Crystal record: Sc6Bi3SbTe2 (C2)

This crystal was derived from Sc3Sb2Te (Immm) by rearranging the Sb and Te atoms into a pattern of space group C2/c, then replacing 75% of the Sb by Bi in an ordered pattern.

How was it computed?
Structure relaxed by r2SCAN in the program VASP. Relaxed separately: PBEsol (VASP) and the machine-learned potential MACE-MPA-0.

Computing times, on virtual CPUs of a shared Intel Xeon server
Method | k-points | One run
r2SCAN (VASP) | 5×4×5 | 3.7 min on 8 CPUs
PBEsol (VASP) | 5×4×5 | 3.1 min on 4 CPUs
MACE-MPA-0 | n/a | under 1 s on 1 CPU
One run is the wall time to compute the 12-atom cell from scratch, at fixed geometry with those k-points, plus any analysis of its bands, orbitals and charges, which differs between methods.

The density of states is a broadened average over interpolated bands, and can be 20% or more from the value at the Fermi level itself.

Where are the atoms?
data_Sc6Bi3SbTe2
_symmetry_space_group_name_H-M 'C2'
_symmetry_Int_Tables_number 5
_cell_length_a 7.289
_cell_length_b 12.646
_cell_length_c 7.287
_cell_angle_alpha 90
_cell_angle_beta 109.43
_cell_angle_gamma 90
loop_
_atom_site_label
_atom_site_fract_x
_atom_site_fract_y
_atom_site_fract_z
Sc1 0.2493 0.2536 0.2463
Sc2 0.2427 0.5795 0.2465
Sc3 0.2452 0.4167 0.7512
Bi1 0 0.9173 0.5
Sb1 0 0.4159 0
Bi2 0 0.5853 0.5
Te1 0 0.0834 0
Te2 0 0.2477 0.5
Bi3 0 0.7505 0

What does the calculation predict?
Method | Formation energy (eV/atom) | Volume per atom (Å³) | Bulk modulus (GPa) | Density of states within 0.4 eV of E_F (states/eV per atom)
r2SCAN | −1.069 | 26.39 | n/a | 0.49
PBEsol | −0.938 | 25.34 | n/a | 0.47
MACE-MPA-0 | −0.893 | 26.50 | 60 | n/a

It has no band gap in r2SCAN, and the states at the Fermi level are mainly Sc d.

What is known of its stability?
At 0 K, MACE-MPA-0 finds no imaginary vibration at the zone centre.